Relaxed structures: Na6ZnSn2

Films of Na6ZnSn2 with (010) faces were cut to different thicknesses. Each has the bulk's composition, and bare surfaces. The in-plane lattice was held at the bulk's, and all atoms relaxed.

Na6ZnSn2 (C2/m), relaxed in PBEsol (VASP):
{"group": "C2/m", "cell": {"a": 9.985, "b": 5.429, "c": 9.232, "beta": 98.18}, "sites": [["Na", "4i", 0.0269, 0.5, 0.7183], ["Na", "4i", 0.1732, 0, 0.5951], ["Na", "4i", 0.1997, 0.5, 0.0621], ["Sn", "4i", 0.1469, 0, 0.2513], ["Zn", "2a", 0, 0, 0]]}

The (010) surface of Na6ZnSn2 (C2/m), 5.4 Å film, relaxed in PBEsol (VASP):
18
Lattice="9.2226 0.007 0 -1.4184 9.8826 0 0 0 15.7154" pbc="T T F"
Na 6.467 0.81 6.219
Na 1.337 9.079 6.219
Na 0.213 2.875 6.286
Na 7.591 7.014 6.286
Na 3.423 3.376 6.628
Na 4.381 6.513 6.628
Sn 6.393 3.785 7.232
Sn 1.411 6.105 7.232
Zn 0 0 7.687
Zn -0.709 4.941 8.028
Sn 2.12 1.164 8.483
Sn 5.684 8.726 8.483
Na 5.09 1.572 9.087
Na 2.714 8.318 9.087
Na 8.301 2.073 9.43
Na -0.496 7.817 9.43
Na 2.046 4.138 9.497
Na 5.758 5.751 9.497

The (010) surface of Na6ZnSn2 (C2/m), 8.1 Å film, relaxed in PBEsol (VASP):
27
Lattice="9.2226 0.007 0 -1.4184 9.8826 0 0 0 18.4309" pbc="T T F"
Na 0.059 2.11 6.225
Na 7.745 7.779 6.225
Na 3.202 3.483 6.386
Na 4.602 6.407 6.386
Sn 6.362 3.573 6.533
Sn 1.442 6.316 6.533
Zn -0.709 4.941 6.671
Na 6.478 0.419 6.842
Na 1.326 9.471 6.842
Zn 0 0 9.215
Sn 2.001 1.556 9.215
Na 4.995 2.132 9.215
Na 8.184 2.908 9.215
Na 1.802 4.627 9.215
Na 6.002 5.262 9.215
Na -0.379 6.982 9.215
Na 2.81 7.757 9.215
Sn 5.803 8.334 9.215
Na 6.478 0.419 11.589
Na 1.326 9.471 11.589
Zn -0.709 4.941 11.76
Sn 6.362 3.573 11.897
Sn 1.442 6.316 11.897
Na 3.202 3.483 12.045
Na 4.602 6.407 12.045
Na 0.059 2.11 12.205
Na 7.745 7.779 12.205

The (010) surface of Na6ZnSn2 (C2/m), 10.9 Å film, relaxed in PBEsol (VASP):
36
Lattice="9.2226 0.007 0 -1.4184 9.8826 0 0 0 21.1463" pbc="T T F"
Na 0.104 2.179 6.342
Na 7.701 7.711 6.342
Na 3.226 3.476 6.516
Na 4.578 6.414 6.516
Na 6.442 0.466 6.569
Na 1.362 9.423 6.569
Sn 6.355 3.588 6.679
Sn 1.449 6.301 6.679
Zn -0.709 4.941 6.781
Zn 0 0 9.018
Sn 2.079 1.49 8.969
Sn 5.725 8.4 8.969
Na 5.159 1.828 9.197
Na 2.645 8.062 9.197
Na 8.195 2.95 9.258
Na -0.39 6.939 9.258
Na 1.906 4.671 9.388
Na 5.899 5.218 9.388
Na 6.608 0.277 11.758
Na 1.196 9.613 11.758
Na 0.319 1.998 11.888
Na 3.354 3.121 11.949
Na 4.45 6.769 11.949
Na 7.485 7.892 11.888
Zn -0.709 4.941 12.128
Sn 6.434 3.458 12.177
Sn 1.37 6.431 12.177
Zn 0 0 14.365
Sn 2.158 1.36 14.468
Sn 5.646 8.53 14.468
Na 5.287 1.473 14.63
Na 2.071 4.482 14.578
Na 5.733 5.408 14.578
Na 2.517 8.417 14.63
Na 8.41 2.769 14.804
Na -0.606 7.12 14.804
